Relaxed structures: Mo4Se5Te3

In Mo4Se5Te3, one Te atom in 9 (site 2 of 3) was replaced by Sb or Bi. All runs used one cell of 36 atoms, in which the atoms and the lattice relaxed.

Mo4Se5Te3 (P3m1), relaxed in PBE+D3(BJ) (VASP):
{"group": "P3m1", "cell": {"a": 3.358, "c": 26.171}, "sites": [["Mo", "1b", "1/3", "2/3", 0.1291], ["Mo", "1b", "1/3", "2/3", 0.6229], ["Mo", "1c", "2/3", "1/3", 0.3688], ["Mo", "1c", "2/3", "1/3", 0.8759], ["Se", "1b", "1/3", "2/3", 0.3065], ["Se", "1c", "2/3", "1/3", 0.0661], ["Se", "1c", "2/3", "1/3", 0.1921], ["Se", "1c", "2/3", "1/3", 0.5599], ["Se", "1c", "2/3", "1/3", 0.686], ["Te", "1b", "1/3", "2/3", 0.4409], ["Te", "1b", "1/3", "2/3", 0.8043], ["Te", "1b", "1/3", "2/3", 0.9475]]}

Sb substituting for Te (site 2 of 3) in Mo4Se5Te3 (P3m1), 1 in 9, spin-polarized, relaxed in PBE+D3(BJ) (VASP):
{"group": "P31m", "cell": {"a": 5.788, "c": 26.287}, "sites": [["Mo", "1a", 0, 0, 0.1299], ["Mo", "1a", 0, 0, 0.6221], ["Mo", "2b", "1/3", "2/3", 0.13], ["Mo", "2b", "1/3", "2/3", 0.6222], ["Mo", "3c", 0, 0.3333, 0.3686], ["Mo", "3c", 0, 0.3372, 0.8753], ["Sb", "1a", 0, 0, 0.9507], ["Se", "1a", 0, 0, 0.3064], ["Se", "2b", "1/3", "2/3", 0.3064], ["Se", "3c", 0, 0.3331, 0.0669], ["Se", "3c", 0, 0.3331, 0.6852], ["Se", "3c", 0, 0.3332, 0.1928], ["Se", "3c", 0, 0.3334, 0.5593], ["Te", "1a", 0, 0, 0.4407], ["Te", "1a", 0, 0, 0.8049], ["Te", "2b", "1/3", "2/3", 0.4407], ["Te", "2b", "1/3", "2/3", 0.8031], ["Te", "2b", "1/3", "2/3", 0.9481]]}

Bi substituting for Te (site 2 of 3) in Mo4Se5Te3 (P3m1), 1 in 9, relaxed in PBE+D3(BJ) (VASP):
{"group": "P31m", "cell": {"a": 5.795, "c": 26.36}, "sites": [["Bi", "1a", 0, 0, 0.9544], ["Mo", "1a", 0, 0, 0.1307], ["Mo", "1a", 0, 0, 0.6216], ["Mo", "2b", "1/3", "2/3", 0.1309], ["Mo", "2b", "1/3", "2/3", 0.6217], ["Mo", "3c", 0, 0.3333, 0.3691], ["Mo", "3c", 0, 0.3373, 0.8737], ["Se", "1a", 0, 0, 0.307], ["Se", "2b", "1/3", "2/3", 0.307], ["Se", "3c", 0, 0.3331, 0.1936], ["Se", "3c", 0, 0.3331, 0.6845], ["Se", "3c", 0, 0.3334, 0.559], ["Se", "3c", 0, 0.334, 0.0681], ["Te", "1a", 0, 0, 0.4409], ["Te", "1a", 0, 0, 0.8039], ["Te", "2b", "1/3", "2/3", 0.4409], ["Te", "2b", "1/3", "2/3", 0.8021], ["Te", "2b", "1/3", "2/3", 0.9462]]}
